Relaxed structures: Mg2Ir3Zn3

In Mg2Ir3Zn3, one Ir atom in 9 (site 2 of 2) was replaced by Co or Ag. All runs used one cell of 24 atoms, in which the atoms and the lattice relaxed.

Mg2Ir3Zn3 (Amm2), relaxed in PBEsol:
{"group": "Amm2", "cell": {"a": 2.844, "b": 11.846, "c": 6.992}, "sites": [["Ir", "2b", 0.5, 0, 0.2623], ["Ir", "4e", 0.5, 0.1831, 0.6826], ["Mg", "4d", 0, 0.1232, 0.0009], ["Zn", "2a", 0, 0, 0.6202], ["Zn", "4d", 0, 0.1694, 0.3717]]}

Mg2Ir3Zn3 (Amm2), relaxed in HSE06:
{"group": "Amm2", "cell": {"a": 2.898, "b": 11.789, "c": 6.991}, "sites": [["Ir", "2b", 0.5, 0, 0.2565], ["Ir", "4e", 0.5, 0.1852, 0.6832], ["Mg", "4d", 0, 0.1235, 0.9996], ["Zn", "2a", 0, 0, 0.6246], ["Zn", "4d", 0, 0.1675, 0.3731]]}

Co substituting for Ir (site 2 of 2) in Mg2Ir3Zn3 (Amm2), 1 in 9, spin-polarized, relaxed in r2SCAN (doubtful: the run may have ended in a false, metastable or unconverged electronic or spin state):
24
Lattice="0 5.9509 3.5099 0 -5.9578 3.5217 8.5026 0 0" pbc="T T T"
Ir 1.417 -0.001 1.806
Ir 4.256 -0.009 1.821
Ir 7.081 -0.009 1.821
Zn 0.011 -2.001 2.616
Zn 2.823 -2.001 2.616
Zn 5.668 -2.026 2.616
Zn 0.011 2.006 2.618
Zn 2.823 2.006 2.618
Zn 5.668 1.994 2.637
Mg 5.668 -4.487 3.532
Mg 2.853 4.523 3.487
Mg 5.668 4.472 3.518
Mg 8.484 4.523 3.487
Mg 2.855 -4.457 3.571
Mg 8.481 -4.457 3.571
Zn 2.845 -0.027 4.339
Zn 8.492 -0.027 4.339
Zn 5.668 -0.01 4.363
Ir 1.417 -2.192 4.81
Ir 4.259 -2.203 4.813
Ir 7.078 -2.203 4.813
Co 1.417 2.171 4.791
Ir 4.158 2.166 4.813
Ir 7.179 2.166 4.813

Co substituting for Ir (site 2 of 2) in Mg2Ir3Zn3 (Amm2), 1 in 9, spin-polarized, relaxed in PBEsol:
24
Lattice="0 5.9262 3.4749 0 -5.943 3.5035 8.4633 0 0" pbc="T T T"
Ir 1.411 -0.005 1.828
Ir 4.229 -0.008 1.846
Ir 7.056 -0.008 1.846
Zn 0.026 -2.03 2.577
Zn 2.795 -2.03 2.577
Zn 5.642 -2.031 2.589
Zn 0.025 2.012 2.612
Zn 2.796 2.012 2.612
Zn 5.642 2.006 2.602
Mg 2.829 -4.465 3.527
Mg 5.642 -4.485 3.512
Mg 8.455 -4.465 3.527
Mg 2.834 4.5 3.462
Mg 5.642 4.468 3.482
Mg 8.451 4.5 3.462
Zn 0.016 -0.012 4.319
Zn 2.805 -0.012 4.319
Zn 5.642 -0.016 4.328
Co 1.411 2.153 4.743
Ir 1.411 -2.192 4.767
Ir 4.229 -2.196 4.764
Ir 7.055 -2.196 4.764
Ir 4.173 2.149 4.764
Ir 7.111 2.149 4.764

Co substituting for Ir (site 2 of 2) in Mg2Ir3Zn3 (Amm2), 1 in 9, spin-polarized, relaxed in HSE06 (doubtful: the run may have ended in a false, metastable or unconverged electronic or spin state):
24
Lattice="0 5.9592 3.5094 0 -5.9646 3.5187 8.5864 0 0" pbc="T T T"
Ir 1.431 0.003 1.802
Ir 4.304 -0.009 1.814
Ir 7.145 -0.009 1.814
Zn 2.87 -1.985 2.622
Zn 5.724 -2.022 2.616
Zn 8.579 -1.985 2.622
Zn 2.869 2.007 2.608
Zn 5.724 1.992 2.639
Zn 8.579 2.007 2.608
Mg 5.724 -4.501 3.527
Mg 2.888 4.549 3.472
Mg 5.724 4.491 3.506
Mg 8.56 4.549 3.472
Mg 2.9 -4.468 3.575
Mg 8.548 -4.468 3.575
Zn 2.906 -0.043 4.343
Zn 8.542 -0.043 4.343
Zn 5.724 -0.017 4.375
Ir 1.431 -2.203 4.806
Ir 4.307 -2.223 4.813
Ir 7.141 -2.223 4.813
Co 1.431 2.186 4.793
Ir 4.202 2.176 4.816
Ir 7.246 2.176 4.816

Ag substituting for Ir (site 2 of 2) in Mg2Ir3Zn3 (Amm2), 1 in 9, relaxed in r2SCAN:
24
Lattice="0 5.9432 3.5122 0 -5.9395 3.506 8.6494 0 0" pbc="T T T"
Ir 1.442 0.005 1.82
Ir 4.341 -0.007 1.812
Ir 7.192 -0.007 1.812
Zn 2.922 -1.972 2.611
Zn 5.766 -2.003 2.626
Zn 8.611 -1.972 2.611
Zn 2.922 2.008 2.611
Zn 5.766 1.981 2.617
Zn 8.611 2.008 2.611
Mg 5.766 -4.488 3.516
Mg 5.766 4.448 3.526
Mg 2.913 4.549 3.466
Mg 8.619 4.549 3.466
Mg 2.939 -4.427 3.579
Mg 8.593 -4.427 3.579
Zn 2.974 -0.041 4.305
Zn 8.558 -0.041 4.305
Zn 5.766 -0.022 4.367
Ir 1.442 -2.185 4.789
Ir 4.345 -2.203 4.804
Ir 7.188 -2.203 4.804
Ag 1.442 2.162 4.805
Ir 4.329 2.166 4.812
Ir 7.204 2.166 4.812

Ag substituting for Ir (site 2 of 2) in Mg2Ir3Zn3 (Amm2), 1 in 9, relaxed in PBEsol:
24
Lattice="0 5.9421 3.5037 0 -5.9384 3.4974 8.5841 0 0" pbc="T T T"
Ir 1.431 0.004 1.843
Ir 4.307 -0.005 1.835
Ir 7.139 -0.005 1.835
Zn 2.899 -1.985 2.602
Zn 5.723 -2.014 2.614
Zn 8.546 -1.985 2.602
Zn 2.895 2.017 2.6
Zn 5.723 1.995 2.604
Zn 8.551 2.017 2.6
Mg 5.723 -4.495 3.507
Mg 2.888 4.549 3.464
Mg 5.723 4.46 3.515
Mg 8.557 4.549 3.464
Mg 2.912 -4.44 3.563
Mg 8.534 -4.44 3.563
Zn 2.938 -0.037 4.295
Zn 5.723 -0.021 4.348
Zn 8.508 -0.037 4.295
Ir 1.431 -2.181 4.772
Ir 4.309 -2.197 4.786
Ir 7.136 -2.197 4.786
Ag 1.431 2.167 4.786
Ir 4.299 2.163 4.792
Ir 7.146 2.163 4.792

Ag substituting for Ir (site 2 of 2) in Mg2Ir3Zn3 (Amm2), 1 in 9, relaxed in HSE06:
24
Lattice="0 5.9529 3.5142 0 -5.9482 3.5062 8.6961 0 0" pbc="T T T"
Ir 1.449 0.008 1.808
Ir 4.365 -0.007 1.805
Ir 7.229 -0.007 1.805
Zn 2.939 -1.966 2.615
Zn 5.797 -2.001 2.627
Zn 8.655 -1.966 2.615
Zn 2.942 2.006 2.61
Zn 5.797 1.979 2.622
Zn 8.653 2.006 2.61
Mg 5.797 -4.501 3.512
Mg 5.797 4.465 3.518
Mg 2.933 4.563 3.461
Mg 8.662 4.563 3.461
Mg 2.963 -4.443 3.576
Mg 8.632 -4.443 3.576
Zn 2.995 -0.044 4.323
Zn 8.599 -0.044 4.323
Zn 5.797 -0.022 4.385
Ir 1.449 -2.199 4.792
Ir 4.369 -2.217 4.805
Ir 7.226 -2.217 4.805
Ag 1.449 2.184 4.804
Ir 4.35 2.179 4.818
Ir 7.244 2.179 4.818
